Relaxed structures: TiCo2

In TiCo2, one Co atom in 16 was replaced by Al or Ge. All runs used one cell of 24 atoms, in which the atoms and the lattice relaxed.

Al substituting for Co in TiCo2 (Fd-3m), 1 in 16, relaxed in r2SCAN:
{"group": "R-3m", "cell": {"a": 9.396, "c": 11.339}, "sites": [["Al", "3a", 0, 0, 0], ["Co", "9e", 0, 0.5, 0], ["Co", "18g", 0, 0.25, 0.5], ["Co", "18h", 0.0847, 0.1695, 0.1686], ["Ti", "6c", 0, 0, 0.3765], ["Ti", "18h", 0.0062, 0.5031, 0.3742]]}

Al substituting for Co in TiCo2 (Fd-3m), 1 in 16, relaxed in PBEsol:
{"group": "R-3m", "cell": {"a": 9.356, "c": 11.304}, "sites": [["Al", "3a", 0, 0, 0], ["Co", "9e", 0, 0.5, 0], ["Co", "18g", 0, 0.2502, 0.5], ["Co", "18h", 0.0846, 0.1691, 0.1688], ["Ti", "6c", 0, 0, 0.3768], ["Ti", "18h", 0.0068, 0.5034, 0.3744]]}

Al substituting for Co in TiCo2 (Fd-3m), 1 in 16, relaxed in r2SCAN+rVV10:
{"group": "R-3m", "cell": {"a": 9.372, "c": 11.31}, "sites": [["Al", "3a", 0, 0, 0], ["Co", "9e", 0, 0.5, 0], ["Co", "18g", 0, 0.2499, 0.5], ["Co", "18h", 0.0847, 0.1694, 0.1686], ["Ti", "6c", 0, 0, 0.3765], ["Ti", "18h", 0.0062, 0.5031, 0.3743]]}

Al substituting for Co in TiCo2 (Fd-3m), 1 in 16, relaxed in HSE06:
{"group": "R-3m", "cell": {"a": 9.368, "c": 11.242}, "sites": [["Al", "3a", 0, 0, 0], ["Co", "9e", 0, 0.5, 0], ["Co", "18g", 0, 0.2501, 0.5], ["Co", "18h", 0.0851, 0.1701, 0.1671], ["Ti", "6c", 0, 0, 0.3748], ["Ti", "18h", 0.0063, 0.5032, 0.3732]]}

Ge substituting for Co in TiCo2 (Fd-3m), 1 in 16, relaxed in r2SCAN:
{"group": "R-3m", "cell": {"a": 9.393, "c": 11.332}, "sites": [["Co", "9e", 0, 0.5, 0], ["Co", "18g", 0, 0.2497, 0.5], ["Co", "18h", 0.0849, 0.1698, 0.1684], ["Ge", "3a", 0, 0, 0], ["Ti", "6c", 0, 0, 0.3756], ["Ti", "18h", 0.0059, 0.503, 0.3745]]}

Ge substituting for Co in TiCo2 (Fd-3m), 1 in 16, relaxed in PBEsol:
{"group": "R-3m", "cell": {"a": 9.355, "c": 11.289}, "sites": [["Co", "9e", 0, 0.5, 0], ["Co", "18g", 0, 0.2497, 0.5], ["Co", "18h", 0.0848, 0.1697, 0.1684], ["Ge", "3a", 0, 0, 0], ["Ti", "6c", 0, 0, 0.3757], ["Ti", "18h", 0.0061, 0.5031, 0.3745]]}

Ge substituting for Co in TiCo2 (Fd-3m), 1 in 16, relaxed in r2SCAN+rVV10:
{"group": "R-3m", "cell": {"a": 9.368, "c": 11.303}, "sites": [["Co", "9e", 0, 0.5, 0], ["Co", "18g", 0, 0.2496, 0.5], ["Co", "18h", 0.0849, 0.1698, 0.1685], ["Ge", "3a", 0, 0, 0], ["Ti", "6c", 0, 0, 0.3756], ["Ti", "18h", 0.0058, 0.5029, 0.3745]]}

Ge substituting for Co in TiCo2 (Fd-3m), 1 in 16, relaxed in HSE06:
{"group": "R-3m", "cell": {"a": 9.357, "c": 11.266}, "sites": [["Co", "9e", 0, 0.5, 0], ["Co", "18g", 0, 0.2501, 0.5], ["Co", "18h", 0.085, 0.1701, 0.1673], ["Ge", "3a", 0, 0, 0], ["Ti", "6c", 0, 0, 0.3746], ["Ti", "18h", 0.0072, 0.5036, 0.3734]]}
